Computed properties of Rh5Tl (Cmmm)

This crystal was built from Rh5In (Cmmm) by replacing In by Tl.

How was it computed?
We optimised the atoms and lattice with plane-wave r2SCAN in our DFT code, keeping the symmetry. For comparison we relaxed it with the hybrid HSE06 (our DFT code), PBEsol (our DFT code) and the machine-learned potential PET-OMat-S.

Computing times, on virtual CPUs of a shared AMD EPYC server
Method | k-points | One run
r2SCAN (our DFT code) | 10×10×10 | 88 s on 1 CPU
PBEsol (our DFT code) | 10×10×10 | 58 s on 1 CPU
rMS-RPBEl (VASP) | 10×10×10 | not given
r2SCAN+SOC (our DFT code) | 10×10×10 | 98 s on 4 CPUs
HSE06 (our DFT code) | 8×8×8 | 79 s on 6 CPUs
HISS (our DFT code) | 8×8×8 | 53 s on 6 CPUs
PET-OMat-S | n/a | under 1 s on 1 CPU
One run is the wall time to compute the 6-atom cell from scratch, at fixed geometry with those k-points, plus any analysis of its bands, orbitals and charges, which differs between methods.

HSE06 tends to make a metal's bands too wide and its moments too large, so a GGA is often nearer to measurement. The density of states is a broadened average over interpolated bands, and can be 20% or more from the value at the Fermi level itself.

Where are the atoms?
The crystal is orthorhombic (Cmmm). Its primitive cell in extended XYZ format, in Å:
6
Lattice="1.9462 -5.9255 0 1.9462 5.9255 0 0 0 3.8968" pbc="T T T"
Rh 0 0 0
Rh 1.946 -2.066 0
Rh 1.946 2.066 0
Rh 1.946 -3.865 1.948
Rh 1.946 3.865 1.948
Tl 1.946 0 1.948

What is known of its stability?
At 0 K, r2SCAN finds no imaginary vibration at the zone centre. In r2SCAN it is unstable against its elements.

What does the calculation predict?
Formation energy (eV/atom): r2SCAN gives 0.109, HSE06 gives 0.051, PBEsol gives 0.120, PET-OMat-S gives 0.124
Volume per atom (Å³): r2SCAN gives 14.98, HSE06 gives 14.76, PBEsol gives 14.72, PET-OMat-S gives 15.39
Bulk modulus (GPa): PBEsol gives 233, PET-OMat-S gives 191
Density of states at E_F (states/eV per atom): r2SCAN gives 1.41, HSE06 gives 0.84, PBEsol gives 1.46
Shear modulus (GPa): PBEsol gives 94, PET-OMat-S gives 77
Debye temperature from elasticity (K): PBEsol gives 360, PET-OMat-S gives 327

It has no band gap in r2SCAN, and the states at the Fermi level are mainly Rh d. It has none in HSE06 or HISS either.